Relaxed structures: MoSeTe

In a sheet of MoSeTe, a fraction x of the Se atoms was replaced by S. Every composition used one cell of 9 atoms with 3 of these sites, and the atoms and the in-plane lattice relaxed.

A sheet of MoSeTe, relaxed in rSCAN (GPAW):
9
Lattice="2.9701 -5.1443 0 2.9701 5.1443 0 0 0 16.5123" pbc="T T F"
Se 4.948 -1.715 6.532
Se 1.977 0 6.532
Se 4.948 1.715 6.532
Mo 3.957 -3.43 8.133
Mo 3.957 0 8.133
Mo 3.957 3.43 8.133
Te 4.948 -1.715 9.976
Te 1.977 0 9.976
Te 4.948 1.715 9.976

A sheet of Mo3Se2STe3, relaxed in r2SCAN (VASP):
9
Lattice="2.9565 -5.1208 0 2.9565 5.1208 0 0 0 16.4623" pbc="T T F"
Se 4.925 -1.707 6.48
Se 4.925 1.707 6.48
S 1.968 0 6.637
Mo 1.002 -1.674 8.089
Mo 3.902 0 8.089
Mo 1.002 1.674 8.089
Te 4.925 -1.707 9.929
Te 4.925 1.707 9.929
Te 1.968 0 9.991

A sheet of Mo3Se2STe3, relaxed in PBEsol (VASP):
9
Lattice="2.907 -5.035 0 2.907 5.035 0 0 0 16.4623" pbc="T T F"
Se 4.842 -1.678 6.469
Se 4.842 1.678 6.469
S 1.935 0 6.63
Mo 0.983 -1.649 8.086
Mo 3.84 0 8.086
Mo 0.983 1.649 8.086
Te 4.842 -1.678 9.943
Te 4.842 1.678 9.943
Te 1.935 0 9.999

A sheet of Mo3Se2STe3, relaxed in LDA (GPAW):
9
Lattice="2.8802 -4.9887 0 2.8802 4.9887 0 0 0 16.4623" pbc="T T F"
Se 4.798 -1.663 6.48
Se 4.798 1.663 6.48
S 1.918 0 6.64
Mo 0.973 -1.635 8.089
Mo 3.806 0 8.089
Mo 0.973 1.635 8.089
Te 4.798 -1.663 9.931
Te 4.798 1.663 9.931
Te 1.918 0 9.983

A sheet of Mo3Se2STe3, relaxed in rSCAN (GPAW):
9
Lattice="2.9492 -5.1082 0 2.9492 5.1082 0 0 0 16.4623" pbc="T T F"
Se 4.913 -1.703 6.482
Se 4.913 1.703 6.482
S 1.964 0 6.64
Mo 0.999 -1.671 8.09
Mo 3.893 0 8.09
Mo 0.999 1.671 8.09
Te 4.913 -1.703 9.926
Te 4.913 1.703 9.926
Te 1.964 0 9.986

A sheet of Mo3SeS2Te3, relaxed in r2SCAN (VASP):
9
Lattice="2.9358 -5.0849 0 2.9358 5.0849 0 0 0 16.4314" pbc="T T F"
Se 4.89 1.695 6.44
S 4.89 -1.695 6.595
S 1.955 0 6.595
Mo 3.892 -0.033 8.054
Mo 1.015 1.695 8.054
Mo 3.892 3.423 8.054
Te 4.89 -1.695 9.949
Te 1.955 0 9.949
Te 4.89 1.695 9.885

A sheet of Mo3SeS2Te3, relaxed in PBEsol (VASP):
9
Lattice="2.8879 -5.0019 0 2.8879 5.0019 0 0 0 16.4314" pbc="T T F"
Se 4.811 1.667 6.429
S 4.811 -1.667 6.588
S 1.923 0 6.588
Mo 3.831 -0.03 8.051
Mo 0.995 1.667 8.051
Mo 3.831 3.365 8.051
Te 4.811 1.667 9.901
Te 4.811 -1.667 9.958
Te 1.923 0 9.958

A sheet of Mo3SeS2Te3, relaxed in LDA (GPAW):
9
Lattice="2.8619 -4.9569 0 2.8619 4.9569 0 0 0 16.4314" pbc="T T F"
Se 4.767 1.652 6.44
S 4.767 -1.652 6.598
S 1.905 0 6.598
Mo 3.797 -0.028 8.054
Mo 0.984 1.652 8.054
Mo 3.797 3.333 8.054
Te 4.767 -1.652 9.944
Te 1.905 0 9.944
Te 4.767 1.652 9.89

A sheet of Mo3SeS2Te3, relaxed in rSCAN (GPAW):
9
Lattice="2.9291 -5.0734 0 2.9291 5.0734 0 0 0 16.4314" pbc="T T F"
Se 4.879 1.691 6.442
S 4.879 -1.691 6.598
S 1.95 0 6.598
Mo 3.884 -0.032 8.056
Mo 1.011 1.691 8.056
Mo 3.884 3.415 8.056
Te 4.879 -1.691 9.945
Te 1.95 0 9.945
Te 4.879 1.691 9.883

A sheet of MoSTe, relaxed in LDA (GPAW):
9
Lattice="2.8443 -4.9264 0 2.8443 4.9264 0 0 0 16.4005" pbc="T T F"
S 4.738 -1.642 6.557
S 1.894 0 6.557
S 4.738 1.642 6.557
Mo 3.79 -3.284 8.02
Mo 3.79 0 8.02
Mo 3.79 3.284 8.02
Te 4.738 -1.642 9.903
Te 1.894 0 9.903
Te 4.738 1.642 9.903

A sheet of MoSTe, relaxed in rSCAN (GPAW):
9
Lattice="2.9099 -5.04 0 2.9099 5.04 0 0 0 16.4005" pbc="T T F"
S 4.847 -1.68 6.558
S 1.937 0 6.558
S 4.847 1.68 6.558
Mo 3.877 -3.36 8.021
Mo 3.877 0 8.021
Mo 3.877 3.36 8.021
Te 4.847 -1.68 9.901
Te 1.937 0 9.901
Te 4.847 1.68 9.901
